Relaxed structures: Na2NiPbO4

The amount of F in Na2NiPbO4 was varied, by putting it in place of one O atom (next to 3 Na, 2 Ni and 1 Pb) in cells of 32, 16 and 8 atoms. In each cell the atoms and the lattice relaxed.

F substituting for O (next to 3 Na, 2 Ni and 1 Pb) in Na2NiPbO4 (P2/m), 6.25% F, spin-polarized, relaxed in r2SCAN:
32
Lattice="3.686 0 5.4026 -5.4794 6.5151 0.0112 -5.4794 -6.5151 0.0112" pbc="T T T"
Na -2.748 -1.678 0.02
Na -8.228 -1.58 0.032
Na -5.462 -0.01 0.033
Na -2.739 1.629 0.009
Na -5.462 3.268 0.033
F -4.456 -4.886 1.275
O -1.917 -0.058 1.508
O -1.917 3.316 1.508
O -1.889 -3.245 1.558
O -4.52 -1.645 1.618
O -7.368 -0.013 1.569
O -4.559 1.629 1.593
O -4.52 4.903 1.618
Pb -6.362 -1.646 2.719
Pb -0.882 -1.612 2.708
Ni -3.646 0.011 2.715
Pb -6.389 1.629 2.719
Ni -3.646 3.246 2.715
Ni -3.586 -3.144 2.785
Pb -0.966 1.629 2.766
Ni -3.586 6.402 2.785
O -2.782 -4.886 3.775
O -2.719 -1.596 3.848
O -2.719 4.854 3.848
O -5.316 -3.189 3.916
O 0.163 -0.069 3.905
O -5.421 0.005 3.889
O -2.842 1.629 3.857
O -5.421 3.252 3.889
Na -1.828 -3.238 5.399
Na 3.652 -0.019 5.387
Na -4.492 1.629 5.387

F substituting for O (next to 3 Na, 2 Ni and 1 Pb) in Na2NiPbO4 (P2/m), 6.25% F, spin-polarized, relaxed in PBEsol:
32
Lattice="3.6929 0 5.4119 -5.4815 6.5296 0.0057 -5.4815 -6.5296 0.0057" pbc="T T T"
Na -2.752 -1.689 0.026
Na -8.233 -1.575 0.032
Na -5.452 -0.003 0.032
Na -2.734 1.632 0.012
Na -5.452 3.268 0.032
F -4.538 -4.897 1.18
O -1.947 -0.058 1.527
O -1.947 3.323 1.527
O -1.916 -3.249 1.578
O -4.483 -1.641 1.636
O -7.397 -0.016 1.584
O -4.537 1.632 1.601
O -4.483 4.906 1.636
Pb -6.351 -1.652 2.716
Pb -0.869 -1.612 2.711
Ni -3.632 0.022 2.719
Pb -6.391 1.632 2.725
Ni -3.632 3.242 2.719
Ni -3.575 -3.125 2.803
Pb -0.929 1.632 2.755
Ni -3.575 6.39 2.803
O -2.811 -4.897 3.758
O -2.738 -1.587 3.841
O -2.865 1.632 3.822
O -2.738 4.851 3.841
O -5.276 -3.187 3.912
O 0.205 -0.078 3.907
O -5.393 0.006 3.878
O -5.393 3.259 3.878
Na -1.841 -3.24 5.388
Na 3.64 -0.025 5.382
Na -4.5 1.632 5.397

F substituting for O (next to 3 Na, 2 Ni and 1 Pb) in Na2NiPbO4 (P2/m), 12.5% F, spin-polarized, relaxed in r2SCAN:
16
Lattice="-5.4999 3.2912 0.0211 -5.4999 -3.2912 0.0211 3.6901 0 5.4164" pbc="T T T"
Na -5.521 0.011 0.021
Na -0.021 -0.011 0
Na -2.752 1.646 0.028
F -4.502 -1.646 1.266
O -7.445 0.041 1.581
O -1.945 -0.041 1.56
O -4.543 1.646 1.646
Pb -0.924 -1.646 2.725
Ni -3.612 0.104 2.809
Pb -0.918 1.646 2.77
Ni -3.612 3.188 2.809
O -2.806 -1.646 3.813
O 0.131 -0.062 3.901
O -5.369 0.062 3.922
O -2.805 1.646 3.923
Na -4.522 1.646 5.438

F substituting for O (next to 3 Na, 2 Ni and 1 Pb) in Na2NiPbO4 (P2/m), 12.5% F, spin-polarized, relaxed in PBEsol:
16
Lattice="-5.477 3.3155 -0.0105 -5.477 -3.3155 -0.0105 3.7061 0 5.4743" pbc="T T T"
Na -8.196 1.658 0.011
Na -2.735 1.658 0.044
F -4.614 -1.658 1.049
O -7.436 0.039 1.601
O -1.959 -0.039 1.612
O -4.475 1.658 1.671
Pb -6.278 -1.658 2.739
Pb -0.903 -1.658 2.768
Ni -3.548 0.147 2.85
Ni -3.548 3.169 2.85
O -2.816 -1.658 3.813
O 0.198 -0.071 3.926
O -5.279 0.071 3.915
O -2.771 1.658 3.91
Na -1.811 0.04 5.434
Na -1.811 3.276 5.434

F substituting for O (next to 3 Na, 2 Ni and 1 Pb) in Na2NiPbO4 (P2/m), 25% F, spin-polarized, relaxed in r2SCAN:
8
Lattice="0 -3.6292 0 -5.3906 0 -0.2565 1.5137 0 -5.3682" pbc="T T T"
Na -1.163 -1.815 -5.252
F -3.299 -1.815 -4.907
O -0.27 0 -3.618
Pb -4.39 -1.815 -2.798
Ni -1.636 0 -2.389
O -1.344 -1.815 -1.941
O -3.257 0 -1.531
Na -0.148 0 -0.061

F substituting for O (next to 3 Na, 2 Ni and 1 Pb) in Na2NiPbO4 (P2/m), 25% F, spin-polarized, relaxed in PBEsol (doubtful):
8
Lattice="0 -3.6059 0 -5.493 0 -0.2419 1.5523 0 -5.2676" pbc="T T T"
Na -1.189 -1.803 -5.121
F -3.339 -1.803 -4.733
O -0.211 0 -3.541
Pb -4.496 -1.803 -2.692
Ni -1.646 0 -2.375
O -1.37 -1.803 -1.925
O -3.331 0 -1.623
Na -0.182 0 -0.027
